Relaxed structures: NaAgCl2

In NaAgCl2, a fraction x of the Na atoms was replaced by Li. Every composition used one cell of 8 atoms with 2 of these sites, and the atoms and the lattice relaxed.

NaAgCl2 (Pmmn), relaxed in PBEsol:
{"group": "Pmmn", "origin": 2, "cell": {"a": 3.955, "b": 5.516, "c": 7.707}, "sites": [["Ag", "2a", 0.25, 0.25, 0.132], ["Cl", "2b", 0.25, 0.75, 0.1113], ["Cl", "2b", 0.25, 0.75, 0.6256], ["Na", "2a", 0.25, 0.25, 0.6358]]}
